Relaxed structures: YRh2

One point defect at a time was put into YRh2: Y vacancy; Rh-on-Y antisite; Rh vacancy. The perfect cell has 24 atoms. Its lattice was held, and the atoms relaxed.

A neutral Rh-on-Y antisite in YRh2 (Fd-3m), 24-atom cell, relaxed in PBEsol (Quantum ESPRESSO):
{"group": "P-43m", "cell": {"a": 7.446}, "sites": [["Rh", "1a", 0, 0, 0], ["Rh", "4e", 0.3764, 0.3764, 0.3764], ["Rh", "12i", 0.1249, 0.1249, 0.3729], ["Y", "3c", 0, 0.5, 0.5], ["Y", "4e", 0.2313, 0.2313, 0.7687]]}
